Relaxed structures: CoPdSi2

Films of CoPdSi2 with (001) faces were cut to different thicknesses. Each has the bulk's composition, and bare surfaces. The in-plane lattice was held at the bulk's, and all atoms relaxed.

The (001) surface of CoPdSi2 (P21), 4.6 Å film, relaxed in PBEsol (VASP):
8
Lattice="4.5903 0 0 0 4.612 0 0 0 16.7134" pbc="T T F"
Pd 2.633 1.84 6.882
Si 0.364 2.764 6.983
Si 2.671 4.169 7.499
Co 0.34 0.451 7.668
Co 3.961 2.757 9.045
Si 1.63 1.863 9.214
Si 3.937 0.458 9.73
Pd 1.668 4.146 9.832

The (001) surface of CoPdSi2 (P21), 9.2 Å film, relaxed in PBEsol (VASP):
16
Lattice="4.5903 0 0 0 4.612 0 0 0 21.3153" pbc="T T F"
Si 3.63 4.06 6.616
Pd 2.882 1.799 6.703
Si 1.149 3.011 7.744
Co 0.51 0.656 7.989
Si 2.856 0.657 8.737
Co 3.777 2.943 8.967
Si 0.455 1.482 10.159
Pd 1.448 3.841 10.154
Pd 2.708 1.535 11.161
Si 3.702 3.788 11.157
Co 0.38 0.637 12.348
Si 1.3 2.963 12.578
Co 3.646 2.962 13.326
Si 3.007 0.705 13.571
Pd 1.275 4.105 14.612
Si 0.526 1.754 14.699

The (001) surface of CoPdSi2 (P21), 13.8 Å film, relaxed in PBEsol (VASP):
24
Lattice="4.5903 0 0 0 4.612 0 0 0 25.9171" pbc="T T F"
Si 3.574 4.108 6.566
Pd 2.861 1.849 6.728
Si 1.04 3.017 7.635
Co 0.49 0.66 7.988
Si 2.836 0.651 8.717
Co 3.778 2.977 8.99
Si 0.448 1.502 10.133
Pd 1.43 3.877 10.191
Pd 2.707 1.583 11.143
Si 3.709 3.832 11.158
Co 0.389 0.662 12.484
Si 1.232 2.953 12.567
Si 2.779 0.647 13.35
Co 3.622 2.968 13.433
Si 0.303 1.526 14.759
Pd 1.304 3.889 14.774
Pd 2.581 1.571 15.726
Si 3.564 3.808 15.784
Co 0.233 0.671 16.928
Si 1.175 2.957 17.2
Co 3.522 2.966 17.93
Si 2.972 0.711 18.282
Pd 1.151 4.155 19.189
Si 0.438 1.802 19.351
